Gd2La5Pt16 (I-42m)

The starting structure is that of La7Ni16 (I-42m), with the La on one of its sites replaced by Gd, and Ni replaced by Pt.

VASP relaxed the atoms and the lattice in PBE+U, with PBE PAW potentials (La, Gd, Pt), a 520 eV cutoff, Gaussian smearing of 0.1 eV, U = 6 eV on Gd f and 5×5×5 k-points along the computed cell's own vectors. The spins are collinear and spin–orbit coupling is left out, so no moment has an orbital part. An atom's moment is the part within a sphere round it, so the atoms' moments needn't add up to the cell's. In a test, a search of spin orders like the one below ended with antiparallel spins for three in four known antiferromagnets, and with parallel ones for seven in eight ferromagnets.

Computing times, on virtual CPUs of a shared server
Method | k-points | Work | Runs | Total CPU time
PBE+U (VASP) | 5×5×5 | 1 cell of 23 atoms, relaxed | 3 | 23 h
A total includes any relaxation, mostly from another method's geometry, and further runs for band edges, spin states, other properties or references, whose cells and meshes can differ.

The PBE+U formation energy is against the pure elements, each relaxed by the same method, and has no fitted corrections. In a test on known compounds, such values lay typically 0.05 eV per atom from measured enthalpies, and over 0.18 in one case of ten. It doesn't show whether the crystal is stable against other compounds.

The crystal is tetragonal, I-42m (No. 121), with a = 7.823 Å, c = 15.535 Å. These and the sites are of the conventional cell, and the computed one has 23 atoms.

Element | Site | Position | Spin moment in PBE+U (μB)
La | 8i | 0.2121, 0.2121, 0.1083 | 0.01
La | 2b | 0, 0, 1/2 | 0.01
Gd | 4d | 0, 1/2, 1/4 | 6.90
Pt | 8i | 0.1224, 0.1224, 0.3118 | −0.01
Pt | 16j | 0.1293, 0.6182, 0.0661 | −0.01
Pt | 8i | 0.3663, 0.3663, 0.3054 | −0.01

Property | Method and value
Net spin moment of the 23-atom cell | PBE+U gives 14.36 μB
Formation energy | PBE+U gives −1.054 eV/atom
Volume | PBE+U gives 20.67 Å³ per atom

In PBE+U the state given has parallel spins, and no gap or one of under 0.1 eV. Its spins started with sizes of 7 μB on Gd. The crystal was first relaxed from a start with parallel spins, and one other pattern of signs was then tried at that geometry. The first state is the one given. The other had antiparallel spins that cancel, and lay 2 meV per atom of Gd above it. So small a difference leaves the true order open. The relaxation kept the symmetry of the atoms and their starting spins. Any distortions of under 0.02 Å were then averaged out.